Relaxed structures: Au5CuBi

In Au5CuBi, one Cu atom in 4 was replaced by Ni, Zn or Ag. All runs used one cell of 28 atoms, in which the atoms and the lattice relaxed.

Au5CuBi (P4/mmm), relaxed in r2SCAN+rVV10:
{"group": "P4/mmm", "cell": {"a": 3.943, "c": 8.658}, "sites": [["Au", "1c", 0.5, 0.5, 0], ["Au", "4i", 0, 0.5, 0.2354], ["Bi", "1d", 0.5, 0.5, 0.5], ["Cu", "1a", 0, 0, 0]]}

Ni substituting for Cu in Au5CuBi (P4/mmm), 1 in 4, relaxed in r2SCAN:
{"group": "I4/mmm", "cell": {"a": 7.923, "c": 17.411}, "sites": [["Au", "8h", 0.2495, 0.2495, 0], ["Au", "16n", 0, 0.2486, 0.1171], ["Au", "16n", 0, 0.2508, 0.3826], ["Bi", "8f", 0.25, 0.25, 0.25], ["Cu", "2b", 0, 0, 0.5], ["Cu", "4c", 0, 0.5, 0], ["Ni", "2a", 0, 0, 0]]}

Ni substituting for Cu in Au5CuBi (P4/mmm), 1 in 4, relaxed in PBEsol:
{"group": "I4/mmm", "cell": {"a": 7.841, "c": 17.309}, "sites": [["Au", "8h", 0.2495, 0.2495, 0], ["Au", "16n", 0, 0.2488, 0.1171], ["Au", "16n", 0, 0.2507, 0.3825], ["Bi", "8f", 0.25, 0.25, 0.25], ["Cu", "2b", 0, 0, 0.5], ["Cu", "4c", 0, 0.5, 0], ["Ni", "2a", 0, 0, 0]]}

Ni substituting for Cu in Au5CuBi (P4/mmm), 1 in 4, relaxed in r2SCAN+rVV10:
{"group": "I4/mmm", "cell": {"a": 7.872, "c": 17.332}, "sites": [["Au", "8h", 0.2495, 0.2495, 0], ["Au", "16n", 0, 0.2487, 0.1173], ["Au", "16n", 0, 0.2507, 0.3824], ["Bi", "8f", 0.25, 0.25, 0.25], ["Cu", "2b", 0, 0, 0.5], ["Cu", "4c", 0, 0.5, 0], ["Ni", "2a", 0, 0, 0]]}

Ni substituting for Cu in Au5CuBi (P4/mmm), 1 in 4, relaxed in HSE06:
{"group": "I4/mmm", "cell": {"a": 7.935, "c": 17.419}, "sites": [["Au", "8h", 0.2489, 0.2489, 0], ["Au", "16n", 0, 0.2484, 0.1177], ["Au", "16n", 0, 0.2509, 0.3821], ["Bi", "8f", 0.25, 0.25, 0.25], ["Cu", "2b", 0, 0, 0.5], ["Cu", "4c", 0, 0.5, 0], ["Ni", "2a", 0, 0, 0]]}

Zn substituting for Cu in Au5CuBi (P4/mmm), 1 in 4, relaxed in r2SCAN:
{"group": "I4/mmm", "cell": {"a": 7.973, "c": 17.318}, "sites": [["Au", "8h", 0.2484, 0.2484, 0.5], ["Au", "16n", 0, 0.2495, 0.382], ["Au", "16n", 0, 0.2513, 0.1174], ["Bi", "8f", 0.25, 0.25, 0.25], ["Cu", "2b", 0, 0, 0.5], ["Cu", "4c", 0, 0.5, 0], ["Zn", "2a", 0, 0, 0]]}

Zn substituting for Cu in Au5CuBi (P4/mmm), 1 in 4, relaxed in PBEsol:
{"group": "I4/mmm", "cell": {"a": 7.878, "c": 17.276}, "sites": [["Au", "8h", 0.2486, 0.2486, 0.5], ["Au", "16n", 0, 0.2495, 0.3822], ["Au", "16n", 0, 0.2514, 0.1175], ["Bi", "8f", 0.25, 0.25, 0.25], ["Cu", "2b", 0, 0, 0.5], ["Cu", "4c", 0, 0.5, 0], ["Zn", "2a", 0, 0, 0]]}

Zn substituting for Cu in Au5CuBi (P4/mmm), 1 in 4, relaxed in r2SCAN+rVV10:
{"group": "I4/mmm", "cell": {"a": 7.915, "c": 17.26}, "sites": [["Au", "8h", 0.2485, 0.2485, 0.5], ["Au", "16n", 0, 0.2495, 0.3818], ["Au", "16n", 0, 0.2513, 0.1176], ["Bi", "8f", 0.25, 0.25, 0.25], ["Cu", "2b", 0, 0, 0.5], ["Cu", "4c", 0, 0.5, 0], ["Zn", "2a", 0, 0, 0]]}

Zn substituting for Cu in Au5CuBi (P4/mmm), 1 in 4, relaxed in HSE06:
{"group": "I4/mmm", "cell": {"a": 7.999, "c": 17.283}, "sites": [["Au", "8h", 0.2489, 0.2489, 0.5], ["Au", "16n", 0, 0.2496, 0.3815], ["Au", "16n", 0, 0.2512, 0.1182], ["Bi", "8f", 0.25, 0.25, 0.25], ["Cu", "2b", 0, 0, 0.5], ["Cu", "4c", 0, 0.5, 0], ["Zn", "2a", 0, 0, 0]]}

Ag substituting for Cu in Au5CuBi (P4/mmm), 1 in 4, relaxed in r2SCAN:
{"group": "I4/mmm", "cell": {"a": 7.966, "c": 17.443}, "sites": [["Ag", "2a", 0, 0, 0], ["Au", "8h", 0.2452, 0.2452, 0.5], ["Au", "16n", 0, 0.2492, 0.3819], ["Au", "16n", 0, 0.2536, 0.1191], ["Bi", "8f", 0.25, 0.25, 0.25], ["Cu", "2b", 0, 0, 0.5], ["Cu", "4c", 0, 0.5, 0]]}

Ag substituting for Cu in Au5CuBi (P4/mmm), 1 in 4, relaxed in PBEsol:
{"group": "I4/mmm", "cell": {"a": 7.878, "c": 17.352}, "sites": [["Ag", "2a", 0, 0, 0], ["Au", "8h", 0.2453, 0.2453, 0.5], ["Au", "16n", 0, 0.2494, 0.3818], ["Au", "16n", 0, 0.253, 0.1189], ["Bi", "8f", 0.25, 0.25, 0.25], ["Cu", "2b", 0, 0, 0.5], ["Cu", "4c", 0, 0.5, 0]]}

Ag substituting for Cu in Au5CuBi (P4/mmm), 1 in 4, relaxed in r2SCAN+rVV10:
{"group": "I4/mmm", "cell": {"a": 7.913, "c": 17.367}, "sites": [["Ag", "2a", 0, 0, 0], ["Au", "8h", 0.2452, 0.2452, 0.5], ["Au", "16n", 0, 0.2493, 0.3816], ["Au", "16n", 0, 0.2533, 0.1193], ["Bi", "8f", 0.25, 0.25, 0.25], ["Cu", "2b", 0, 0, 0.5], ["Cu", "4c", 0, 0.5, 0]]}

Ag substituting for Cu in Au5CuBi (P4/mmm), 1 in 4, relaxed in HSE06:
{"group": "I4/mmm", "cell": {"a": 7.983, "c": 17.441}, "sites": [["Ag", "2a", 0, 0, 0], ["Au", "8h", 0.2454, 0.2454, 0.5], ["Au", "16n", 0, 0.2493, 0.3812], ["Au", "16n", 0, 0.2531, 0.1196], ["Bi", "8f", 0.25, 0.25, 0.25], ["Cu", "2b", 0, 0, 0.5], ["Cu", "4c", 0, 0.5, 0]]}
